Relaxed structures: Sr2Sn4Te5S

In Sr2Sn4Te5S, every Sn atom was replaced by Ge or Pb. Each began in the structure of Sr2Sn4Te5S, and the atoms and the lattice relaxed within its symmetry.

Sr2Sn4Te5S (C2/m), relaxed in HSE06 (our DFT code):
{"group": "C2/m", "cell": {"a": 7.799, "b": 13.633, "c": 7.804, "beta": 109.15}, "sites": [["S", "2c", 0, 0, 0.5], ["Sn", "8j", 0.2439, 0.1588, 0.7437], ["Sr", "4i", 0.2298, 0, 0.2635], ["Te", "2b", 0, 0.5, 0], ["Te", "4g", 0, 0.1794, 0], ["Te", "4h", 0, 0.3274, 0.5]]}

Sr2Sn4Te5S (C2/m), relaxed in LDA (VASP):
{"group": "C2/m", "cell": {"a": 7.657, "b": 13.369, "c": 7.66, "beta": 109.37}, "sites": [["S", "2c", 0, 0, 0.5], ["Sn", "8j", 0.2414, 0.1575, 0.7414], ["Sr", "4i", 0.2297, 0, 0.2612], ["Te", "2b", 0, 0.5, 0], ["Te", "4g", 0, 0.1802, 0], ["Te", "4h", 0, 0.3282, 0.5]]}

Sr2Sn4Te5S (C2/m), relaxed in mBEEF (VASP):
{"group": "C2/m", "cell": {"a": 7.813, "b": 13.672, "c": 7.803, "beta": 108.98}, "sites": [["S", "2c", 0, 0, 0.5], ["Sn", "8j", 0.2471, 0.1602, 0.7469], ["Sr", "4i", 0.2299, 0, 0.2666], ["Te", "2b", 0, 0.5, 0], ["Te", "4g", 0, 0.1796, 0], ["Te", "4h", 0, 0.3253, 0.5]]}

Sr2Sn4Te5S (C2/m), relaxed in optB88-vdW (CP2K):
{"group": "C2/m", "cell": {"a": 7.926, "b": 13.806, "c": 7.924, "beta": 109.22}, "sites": [["S", "2c", 0, 0, 0.5], ["Sn", "8j", 0.2427, 0.1585, 0.743], ["Sr", "4i", 0.2296, 0, 0.2633], ["Te", "2b", 0, 0.5, 0], ["Te", "4g", 0, 0.1762, 0], ["Te", "4h", 0, 0.3305, 0.5]]}

Sr2Ge4Te5S (C2/m), unstable to distortion according to a learned potential, relaxed in PBEsol (our DFT code):
{"group": "C2/m", "cell": {"a": 7.396, "b": 13.042, "c": 7.411, "beta": 109.6}, "sites": [["Ge", "8j", 0.2456, 0.3419, 0.2442], ["S", "2b", 0, 0.5, 0], ["Sr", "4i", 0.2296, 0.5, 0.7628], ["Te", "2c", 0, 0, 0.5], ["Te", "4g", 0, 0.1831, 0], ["Te", "4h", 0, 0.3099, 0.5]]}

Sr2Ge4Te5S (C2/m), unstable to distortion according to a learned potential, relaxed in r2SCAN (our DFT code):
{"group": "C2/m", "cell": {"a": 7.498, "b": 13.24, "c": 7.512, "beta": 109.42}, "sites": [["Ge", "8j", 0.2495, 0.1607, 0.7469], ["S", "2c", 0, 0, 0.5], ["Sr", "4i", 0.2298, 0, 0.2654], ["Te", "2b", 0, 0.5, 0], ["Te", "4g", 0, 0.1887, 0], ["Te", "4h", 0, 0.3167, 0.5]]}

Sr2Ge4Te5S (C2/m), unstable to distortion according to a learned potential, relaxed in LDA (VASP):
{"group": "C2/m", "cell": {"a": 7.348, "b": 12.952, "c": 7.364, "beta": 109.68}, "sites": [["Ge", "8j", 0.2449, 0.3423, 0.2437], ["S", "2b", 0, 0.5, 0], ["Sr", "4i", 0.2298, 0.5, 0.7621], ["Te", "2c", 0, 0, 0.5], ["Te", "4g", 0, 0.1823, 0], ["Te", "4h", 0, 0.3104, 0.5]]}

Sr2Ge4Te5S (C2/m), unstable to distortion according to a learned potential, relaxed in optB88-vdW (CP2K):
{"group": "C2/m", "cell": {"a": 7.592, "b": 13.322, "c": 7.599, "beta": 109.41}, "sites": [["Ge", "8j", 0.2458, 0.1587, 0.7448], ["S", "2c", 0, 0, 0.5], ["Sr", "4i", 0.2296, 0, 0.2642], ["Te", "2b", 0, 0.5, 0], ["Te", "4g", 0, 0.1868, 0], ["Te", "4h", 0, 0.3192, 0.5]]}

Sr2Pb4Te5S (C2/m), relaxed in PBEsol (our DFT code):
{"group": "C2/m", "cell": {"a": 7.842, "b": 13.643, "c": 7.839, "beta": 109.34}, "sites": [["Pb", "8j", 0.2415, 0.1585, 0.742], ["S", "2c", 0, 0, 0.5], ["Sr", "4i", 0.2302, 0, 0.2619], ["Te", "2b", 0, 0.5, 0], ["Te", "4g", 0, 0.1766, 0], ["Te", "4h", 0, 0.331, 0.5]]}

Sr2Pb4Te5S (C2/m), relaxed in r2SCAN (our DFT code):
{"group": "C2/m", "cell": {"a": 7.952, "b": 13.834, "c": 7.949, "beta": 109.27}, "sites": [["Pb", "8j", 0.2429, 0.1592, 0.7434], ["S", "2c", 0, 0, 0.5], ["Sr", "4i", 0.2307, 0, 0.2634], ["Te", "2b", 0, 0.5, 0], ["Te", "4g", 0, 0.1752, 0], ["Te", "4h", 0, 0.3309, 0.5]]}

Sr2Pb4Te5S (C2/m), relaxed in LDA (VASP):
{"group": "C2/m", "cell": {"a": 7.778, "b": 13.532, "c": 7.774, "beta": 109.41}, "sites": [["Pb", "8j", 0.2408, 0.3418, 0.2413], ["S", "2b", 0, 0.5, 0], ["Sr", "4i", 0.2301, 0.5, 0.7611], ["Te", "2c", 0, 0, 0.5], ["Te", "4g", 0, 0.1684, 0], ["Te", "4h", 0, 0.3234, 0.5]]}

Sr2Pb4Te5S (C2/m), relaxed in mBEEF (VASP):
{"group": "C2/m", "cell": {"a": 7.943, "b": 13.858, "c": 7.942, "beta": 108.98}, "sites": [["Pb", "8j", 0.2458, 0.1599, 0.7458], ["S", "2c", 0, 0, 0.5], ["Sr", "4i", 0.2302, 0, 0.2659], ["Te", "2b", 0, 0.5, 0], ["Te", "4g", 0, 0.1756, 0], ["Te", "4h", 0, 0.3289, 0.5]]}

Sr2Pb4Te5S (C2/m), relaxed in optB88-vdW (CP2K):
{"group": "C2/m", "cell": {"a": 8.039, "b": 13.972, "c": 8.033, "beta": 109.38}, "sites": [["Pb", "8j", 0.242, 0.1591, 0.7427], ["S", "2c", 0, 0, 0.5], ["Sr", "4i", 0.2302, 0, 0.2629], ["Te", "2b", 0, 0.5, 0], ["Te", "4g", 0, 0.1729, 0], ["Te", "4h", 0, 0.3336, 0.5]]}

Sr2Pb4Te5S (C2/m), held on the lattice of Sr2Sn4Te5S, relaxed in HSE06 (our DFT code):
{"group": "C2/m", "cell": {"a": 7.799, "b": 13.634, "c": 7.803, "beta": 109.15}, "sites": [["Pb", "8j", 0.2416, 0.1587, 0.7422], ["S", "2c", 0, 0, 0.5], ["Sr", "4i", 0.2307, 0, 0.2612], ["Te", "2b", 0, 0.5, 0], ["Te", "4g", 0, 0.1763, 0], ["Te", "4h", 0, 0.3313, 0.5]]}

Sr2Pb4Te5S (C2/m), held on the lattice of Sr2Sn4Te5S, relaxed in PBEsol (our DFT code):
{"group": "C2/m", "cell": {"a": 7.717, "b": 13.47, "c": 7.718, "beta": 109.29}, "sites": [["Pb", "8j", 0.2402, 0.158, 0.7407], ["S", "2c", 0, 0, 0.5], ["Sr", "4i", 0.23, 0, 0.2598], ["Te", "2b", 0, 0.5, 0], ["Te", "4g", 0, 0.1773, 0], ["Te", "4h", 0, 0.3318, 0.5]]}

Sr2Pb4Te5S (C2/m), held on the lattice of Sr2Sn4Te5S, relaxed in r2SCAN (our DFT code):
{"group": "C2/m", "cell": {"a": 7.821, "b": 13.656, "c": 7.824, "beta": 109.19}, "sites": [["Pb", "8j", 0.2415, 0.1587, 0.7421], ["S", "2c", 0, 0, 0.5], ["Sr", "4i", 0.2308, 0, 0.2612], ["Te", "2b", 0, 0.5, 0], ["Te", "4g", 0, 0.1759, 0], ["Te", "4h", 0, 0.3314, 0.5]]}

Sr2Pb4Te5S (C2/m), held on the lattice of Sr2Sn4Te5S, relaxed in LDA (VASP):
{"group": "C2/m", "cell": {"a": 7.658, "b": 13.368, "c": 7.659, "beta": 109.37}, "sites": [["Pb", "8j", 0.2396, 0.3421, 0.24], ["S", "2b", 0, 0.5, 0], ["Sr", "4i", 0.2299, 0.5, 0.7591], ["Te", "2c", 0, 0, 0.5], ["Te", "4g", 0, 0.1675, 0], ["Te", "4h", 0, 0.3227, 0.5]]}

Sr2Pb4Te5S (C2/m), held on the lattice of Sr2Sn4Te5S, relaxed in mBEEF (VASP):
{"group": "C2/m", "cell": {"a": 7.809, "b": 13.677, "c": 7.811, "beta": 108.95}, "sites": [["Pb", "8j", 0.2441, 0.1592, 0.7443], ["S", "2c", 0, 0, 0.5], ["Sr", "4i", 0.2308, 0, 0.2635], ["Te", "2b", 0, 0.5, 0], ["Te", "4g", 0, 0.1764, 0], ["Te", "4h", 0, 0.3292, 0.5]]}

Sr2Pb4Te5S (C2/m), held on the lattice of Sr2Sn4Te5S, relaxed in optB88-vdW (CP2K):
{"group": "C2/m", "cell": {"a": 7.927, "b": 13.806, "c": 7.924, "beta": 109.21}, "sites": [["Pb", "8j", 0.2409, 0.1588, 0.7416], ["S", "2c", 0, 0, 0.5], ["Sr", "4i", 0.2304, 0, 0.2612], ["Te", "2b", 0, 0.5, 0], ["Te", "4g", 0, 0.1736, 0], ["Te", "4h", 0, 0.334, 0.5]]}
